Crystal record: HfMo2VO8 (P-4m2)

This crystal was modelled from HfTi2VO8 (P-4m2; itself made from TiO2 by substitution) by replacing Ti by Mo.

VASP relaxed the cell in r2SCAN, with PBE PAW potentials (O, V_sv, Mo_sv, Hf_pv), a 520 eV cutoff, Gaussian smearing of 0.1 eV. A copy was also relaxed with PBEsol (VASP) and the machine-learned potential PET-OMat-S.

Computing times, on virtual CPUs of a shared Intel Xeon server
Method | k-points | One run
r2SCAN (VASP) | 9×9×4 | 5.1 min on 8 CPUs
PBEsol (VASP) | 9×9×4 | 2.1 min on 8 CPUs
LAK (VASP) | 9×9×4 | 16 min on 4 CPUs
PET-OMat-S | n/a | under 1 s on 1 CPU
One run is the wall time to compute the 12-atom cell from scratch, at fixed geometry with those k-points, plus any analysis of its bands, orbitals and charges, which differs between methods.

A machine-learned potential finds that this structure, once disturbed, distorts and gains at least 8 meV per atom. r2SCAN tends to overstate a metal's moments. r2SCAN often misses the gap of magnetic compounds like this one. The density of states is a broadened average over interpolated bands, and can be 20% or more from the value at the Fermi level itself. The spins were started parallel, and another order may lie lower.

The crystal is tetragonal (P-4m2). Its primitive cell in POSCAR format:
HfMo2VO8
1.0
-3.9194 0 0
0 -3.9194 0
0 0 9.3282
O Mo V Hf
8 2 1 1
Direct
0.5 0.5 0.2329
0.5 0 0.9462
0.5 0.5 0.7671
0.5 0 0.5151
0 0 0.7194
0 0.5 0.4849
0 0 0.2806
0 0.5 0.0538
0.5 0 0.7214
0 0.5 0.2786
0 0 0.5
0.5 0.5 0

Property | Method and value
Formation energy (eV/atom) | r2SCAN gives −2.574
Spin moment per atom (μB) | r2SCAN gives 0.15, PBEsol gives 0.09
Volume per atom (Å³) | r2SCAN gives 11.94, PET-OMat-S gives 13.14
Bulk modulus (GPa) | PET-OMat-S gives 171
Density of states within 0.4 eV of E_F (states/eV per atom) | r2SCAN gives 0.43, PBEsol gives 0.47

It has no band gap in r2SCAN, and the states at the Fermi level are mainly Mo d and V d.

At 0 K, PET-OMat-S finds it unstable, with imaginary vibration in a supercell of 48 atoms (down to 887i cm⁻¹).